Relaxed structures: In3Ga3Al2P8

In In3Ga3Al2P8, one Al atom in 4 was replaced by B or Zn. All runs used one cell of 32 atoms, in which the atoms and the lattice relaxed.

In3Ga3Al2P8 (P222), relaxed in r2SCAN:
{"group": "P222", "cell": {"a": 5.62, "b": 5.637, "c": 11.244}, "sites": [["Al", "2r", 0.5, 0, 0.2454], ["Ga", "1a", 0, 0, 0], ["Ga", "1d", 0, 0, 0.5], ["Ga", "1e", 0.5, 0.5, 0], ["In", "1h", 0.5, 0.5, 0.5], ["In", "2s", 0, 0.5, 0.246], ["P", "4u", 0.2489, 0.2263, 0.3727], ["P", "4u", 0.2618, 0.2413, 0.8822]]}

In3Ga3Al2P8 (P222), relaxed in PBEsol:
{"group": "P222", "cell": {"a": 5.605, "b": 5.616, "c": 11.21}, "sites": [["Al", "2r", 0.5, 0, 0.2454], ["Ga", "1a", 0, 0, 0], ["Ga", "1d", 0, 0, 0.5], ["Ga", "1e", 0.5, 0.5, 0], ["In", "1h", 0.5, 0.5, 0.5], ["In", "2s", 0, 0.5, 0.2461], ["P", "4u", 0.2487, 0.2268, 0.3729], ["P", "4u", 0.2614, 0.2415, 0.8823]]}

In3Ga3Al2P8 (P222), relaxed in r2SCAN+SOC:
{"group": "P222", "cell": {"a": 5.62, "b": 5.636, "c": 11.242}, "sites": [["Al", "2q", 0, 0, 0.2454], ["Ga", "1b", 0.5, 0, 0], ["Ga", "1c", 0, 0.5, 0], ["Ga", "1f", 0.5, 0, 0.5], ["In", "1g", 0, 0.5, 0.5], ["In", "2t", 0.5, 0.5, 0.246], ["P", "4u", 0.2383, 0.2413, 0.1178], ["P", "4u", 0.2511, 0.2264, 0.6273]]}

In3Ga3Al2P8 (P222), relaxed in HSE06:
{"group": "P222", "cell": {"a": 5.621, "b": 5.636, "c": 11.259}, "sites": [["Al", "2r", 0.5, 0, 0.2456], ["Ga", "1a", 0, 0, 0], ["Ga", "1d", 0, 0, 0.5], ["Ga", "1e", 0.5, 0.5, 0], ["In", "1h", 0.5, 0.5, 0.5], ["In", "2s", 0, 0.5, 0.2461], ["P", "4u", 0.2493, 0.2271, 0.3727], ["P", "4u", 0.2615, 0.2413, 0.8818]]}

B substituting for Al in In3Ga3Al2P8 (P222), 1 in 4, relaxed in r2SCAN:
32
Lattice="-5.5977 5.5629 0 5.596 5.5612 0 -0.0008 5.562 -11.0806" pbc="T T T"
P -1.393 6.932 -9.883
P -4.206 9.755 -9.883
P 1.327 9.825 -9.737
P -1.33 12.423 -9.737
Al -0.001 5.562 -8.487
In -2.8 8.343 -8.354
In 2.797 8.343 -8.353
Al -0.002 11.124 -8.241
P 1.244 6.928 -6.992
P 4.35 9.758 -6.992
P -1.298 9.675 -6.845
P 1.294 12.573 -6.845
Ga -0.009 2.885 -5.465
In -2.732 5.562 -5.484
In 2.731 5.562 -5.484
Ga 0.007 8.239 -5.465
P 4.327 6.969 -4.132
P 1.267 9.717 -4.132
P 1.131 4.335 -3.935
P -1.133 6.789 -3.935
B -0.001 5.562 -2.71
In -2.8 8.343 -2.748
In 2.797 8.343 -2.71
Al -0.002 11.124 -2.718
P -1.205 4.386 -1.494
P 1.203 6.738 -1.494
P -4.24 6.899 -1.305
P -1.359 9.788 -1.305
Ga 0.007 2.863 -0.066
Ga -2.721 5.57 -0.067
Ga 2.719 5.554 -0.067
Ga -0.009 8.261 -0.066

B substituting for Al in In3Ga3Al2P8 (P222), 1 in 4, relaxed in PBEsol:
32
Lattice="-5.574 5.5447 0 5.5725 5.543 0 -0.0008 5.5438 -11.0413" pbc="T T T"
P -1.393 6.915 -9.858
P -4.183 9.717 -9.858
P 1.32 9.795 -9.697
P -1.323 12.381 -9.697
Al -0.001 5.544 -8.473
In -2.788 8.316 -8.324
In 2.785 8.315 -8.323
Al -0.002 11.088 -8.197
P 1.237 6.902 -6.972
P 4.333 9.729 -6.972
P -1.297 9.636 -6.81
P 1.293 12.539 -6.81
In -2.716 5.544 -5.463
In 2.714 5.543 -5.463
Ga -0.008 2.885 -5.441
Ga 0.007 8.203 -5.441
P 4.307 6.947 -4.122
P 1.264 9.683 -4.122
P 1.122 4.329 -3.912
P -1.123 6.759 -3.912
B -0.001 5.544 -2.701
In -2.788 8.316 -2.741
In 2.785 8.315 -2.698
Al -0.002 11.088 -2.707
P -1.193 4.377 -1.499
P 1.192 6.71 -1.499
P -4.221 6.879 -1.296
P -1.355 9.754 -1.296
Ga 0.006 2.861 -0.068
Ga 2.701 5.537 -0.07
Ga -2.702 5.551 -0.07
Ga -0.008 8.226 -0.068

B substituting for Al in In3Ga3Al2P8 (P222), 1 in 4, relaxed in r2SCAN+SOC:
32
Lattice="-5.5965 5.562 0 5.5948 5.5603 0 -0.0008 5.5611 -11.0792" pbc="T T T"
P -1.393 6.931 -9.881
P -4.205 9.754 -9.881
P 1.327 9.823 -9.735
P -1.33 12.422 -9.735
Al -0.001 5.561 -8.486
In -2.799 8.342 -8.353
In 2.797 8.341 -8.352
Al -0.002 11.122 -8.24
P 1.244 6.927 -6.991
P 4.349 9.756 -6.991
P -1.298 9.673 -6.844
P 1.295 12.571 -6.844
Ga -0.009 2.884 -5.464
In -2.732 5.561 -5.483
In 2.73 5.561 -5.483
Ga 0.007 8.238 -5.464
P 4.325 6.967 -4.132
P 1.268 9.715 -4.132
P 1.131 4.334 -3.934
P -1.133 6.788 -3.934
B -0.001 5.561 -2.71
In -2.799 8.342 -2.747
In 2.797 8.341 -2.709
Al -0.002 11.122 -2.718
P -1.205 4.385 -1.494
P 1.203 6.737 -1.494
P -4.239 6.898 -1.305
P -1.359 9.787 -1.305
Ga 0.007 2.863 -0.066
Ga -2.72 5.569 -0.067
Ga 2.718 5.553 -0.067
Ga -0.009 8.259 -0.066

B substituting for Al in In3Ga3Al2P8 (P222), 1 in 4, relaxed in HSE06:
32
Lattice="-5.5928 5.5608 0 5.5917 5.5597 0 -0.0006 5.5602 -11.0961" pbc="T T T"
P -1.393 6.931 -9.893
P -4.201 9.75 -9.893
P 1.326 9.821 -9.746
P -1.328 12.42 -9.746
Al -0.001 5.56 -8.499
In -2.797 8.341 -8.364
In 2.795 8.34 -8.364
Al -0.001 11.12 -8.25
P 1.247 6.924 -7.003
P 4.344 9.756 -7.003
P -1.302 9.674 -6.854
P 1.299 12.567 -6.854
Ga -0.008 2.884 -5.472
In -2.728 5.559 -5.491
In 2.727 5.561 -5.491
Ga 0.007 8.237 -5.472
P 4.319 6.964 -4.138
P 1.271 9.716 -4.138
P 1.132 4.337 -3.938
P -1.133 6.783 -3.938
In -2.797 8.341 -2.75
B -0.001 5.56 -2.717
In 2.795 8.34 -2.716
Al -0.001 11.12 -2.723
P -1.201 4.386 -1.504
P 1.2 6.734 -1.504
P -4.236 6.897 -1.31
P -1.358 9.784 -1.31
Ga 0.007 2.864 -0.067
Ga -2.716 5.568 -0.068
Ga 2.715 5.553 -0.068
Ga -0.008 8.257 -0.067

Zn substituting for Al in In3Ga3Al2P8 (P222), 1 in 4, relaxed in r2SCAN:
32
Lattice="-5.6214 5.5952 0 5.6123 5.586 0 -0.0046 5.5906 -11.3203" pbc="T T T"
P -1.354 6.917 -9.974
P 1.351 9.844 -9.997
P -4.276 9.86 -9.974
P -1.37 12.519 -9.997
Al -0.009 11.181 -8.564
Al -0.005 5.591 -8.523
In -2.815 8.388 -8.537
In 2.802 8.384 -8.538
P 1.271 6.999 -7.089
P -1.274 9.787 -7.114
P 4.332 9.769 -7.089
P 1.256 12.576 -7.114
In -2.809 5.61 -5.653
Ga -5.606 8.392 -5.657
Ga -0.025 8.385 -5.657
In -2.822 11.166 -5.653
P 1.258 4.188 -4.226
P -1.267 6.993 -4.226
P 4.338 6.993 -4.215
P 1.266 9.774 -4.215
Zn -0.005 5.591 -2.778
In -2.815 8.388 -2.809
In 2.802 8.384 -2.772
Al -0.009 11.181 -2.776
P -1.351 4.262 -1.32
P -4.263 6.929 -1.335
P 1.342 6.919 -1.32
P -1.367 9.847 -1.335
Ga -0.015 2.796 -0.006
Ga -2.811 5.578 -0.007
Ga 2.802 5.603 -0.007
Ga 0.006 8.386 -0.006

Zn substituting for Al in In3Ga3Al2P8 (P222), 1 in 4, relaxed in PBEsol:
32
Lattice="-5.5989 5.5733 0 5.5928 5.5672 0 -0.0031 5.5702 -11.2828" pbc="T T T"
P 1.351 9.806 -9.966
P -1.363 12.475 -9.966
P -1.349 6.894 -9.945
P -4.256 9.82 -9.945
Al -0.003 5.57 -8.496
In -2.803 8.357 -8.509
In 2.793 8.354 -8.509
Al -0.006 11.14 -8.534
P 1.271 6.974 -7.063
P -1.268 9.747 -7.086
P 4.315 9.734 -7.063
P 1.256 12.533 -7.086
In -2.798 5.59 -5.632
Ga -5.582 8.363 -5.635
Ga -0.023 8.35 -5.635
In -2.807 11.124 -5.632
P 1.251 4.182 -4.204
P -1.257 6.958 -4.204
P 4.32 6.972 -4.203
P 1.266 9.736 -4.203
Zn -0.003 5.57 -2.765
In -2.803 8.357 -2.804
In 2.793 8.354 -2.757
Al -0.006 11.14 -2.767
P -1.34 4.252 -1.325
P -4.244 6.906 -1.331
P 1.334 6.889 -1.325
P -1.361 9.807 -1.331
Ga -0.016 2.788 -0.009
Ga -2.798 5.556 -0.01
Ga 2.792 5.585 -0.01
Ga 0.01 8.352 -0.009

Zn substituting for Al in In3Ga3Al2P8 (P222), 1 in 4, relaxed in r2SCAN+SOC:
32
Lattice="-5.6173 5.5949 0 5.6107 5.5884 0 -0.0033 5.5917 -11.3185" pbc="T T T"
P -1.353 6.917 -9.973
P 1.353 9.845 -9.995
P -4.271 9.861 -9.973
P -1.366 12.521 -9.995
Al -0.007 11.183 -8.562
Al -0.003 5.592 -8.521
In -2.812 8.389 -8.536
In 2.802 8.386 -8.536
P 1.272 7.001 -7.088
P -1.272 9.789 -7.113
P 4.332 9.771 -7.088
P 1.259 12.578 -7.113
In -2.805 5.61 -5.652
Ga -5.601 8.391 -5.656
Ga -0.023 8.388 -5.656
In -2.819 11.168 -5.652
P 1.259 4.189 -4.226
P -1.265 6.994 -4.226
P 4.336 6.995 -4.215
P 1.268 9.777 -4.215
Zn -0.003 5.592 -2.777
In -2.812 8.389 -2.807
In 2.802 8.386 -2.772
Al -0.007 11.183 -2.776
P -1.349 4.261 -1.321
P -4.259 6.929 -1.335
P 1.342 6.922 -1.321
P -1.365 9.849 -1.335
Ga -0.015 2.795 -0.006
Ga -2.807 5.578 -0.007
Ga 2.801 5.605 -0.007
Ga 0.008 8.388 -0.006
